Crystal record: Tm3Co3Bi4 (I-43d)

The starting structure is that of Pr3Cu3Sb4 (I-43d), with Pr replaced by Tm, Cu replaced by Co, and Sb replaced by Bi.

Method
VASP relaxed the atoms and the lattice in PBE, with PBE PAW potentials (Co, Tm_3, Bi), a 520 eV cutoff, Gaussian smearing of 0.1 eV and 4×4×4 k-points along the computed cell's own vectors. The spins are collinear and spin–orbit coupling is left out, so no moment has an orbital part. An atom's moment is the part within a sphere round it, so the atoms' moments needn't add up to the cell's. In a test, such moments on V to Ni lay typically 0.2 to 0.4 μB from measured ordered moments. In a test, a search of spin orders like the one below ended with antiparallel spins for three in four known antiferromagnets, and with parallel ones for seven in eight ferromagnets.

Computing times, on virtual CPUs of a shared Intel Xeon server
Method | k-points | Work | Runs | Total CPU time
PBE (VASP) | 4×4×4 | 1 cell of 20 atoms, relaxed | 5 | 7.5 h
A total includes any relaxation, mostly from another method's geometry, and further runs for band edges, spin states, other properties or references, whose cells and meshes can differ.

The 4f electrons of Tm are frozen in the core, as in Tm³⁺, so no computed moment includes theirs. By Hund's rules the free ion has 7 μB, from spin and orbit together, and a crystal's field can lower that. The PBE formation energy is against the pure elements, each relaxed by the same method, and has no fitted corrections. In a test on known compounds, such values lay typically 0.05 eV per atom from measured enthalpies, and over 0.18 in one case of ten. It doesn't show whether the crystal is stable against other compounds.

Results
Property | Method and value
Net spin moment of the 20-atom cell, without the 4f electrons of Tm | PBE gives 4.71 μB
Formation energy | PBE gives −0.313 eV/atom
Volume | PBE gives 22.53 Å³ per atom

In PBE the state given has parallel spins, and no gap or one of under 0.1 eV. Its spins started with sizes of 2.5 μB on Co. The crystal was first relaxed from a start with parallel spins, and two other patterns of signs were then tried at that geometry. The first state is the one given. The nearest other had antiparallel spins that cancel, and lay 15 meV per atom of Co above it. An order that wasn't tried may lie lower. The relaxation kept the symmetry of the atoms and their starting spins. Any distortions of under 0.02 Å were then averaged out.

Structure
The crystal is cubic (I-43d). Its 20-atom cell in fractional coordinates:
a, b, c = 8.365, 8.365, 8.365 Å; α, β, γ = 109.47°, 109.47°, 109.47°
Co 0.375 0.25 0.625
Co 0.125 0.75 0.875
Co 0.25 0.625 0.375
Co 0.75 0.875 0.125
Co 0.625 0.375 0.25
Co 0.875 0.125 0.75
Tm 0.875 0.25 0.125
Tm 0.625 0.75 0.375
Tm 0.25 0.125 0.875
Tm 0.75 0.375 0.625
Tm 0.125 0.875 0.25
Tm 0.375 0.625 0.75
Bi 0.6441 0.5 0
Bi 0.5 0 0.6441
Bi 0 0.6441 0.5
Bi 0.8559 0.8559 0.8559
Bi 0.5 0 0.1441
Bi 0.1441 0.5 0
Bi 0 0.1441 0.5
Bi 0.3559 0.3559 0.3559

Spin moments in μB, without the 4f electrons of Tm, in the same order of atoms:
PBE: 0.68 0.68 0.68 0.68 0.68 0.68 0.02 0.02 0.02 0.02 0.02 0.02 0.03 0.03 0.03 0.03 0.03 0.03 0.03 0.03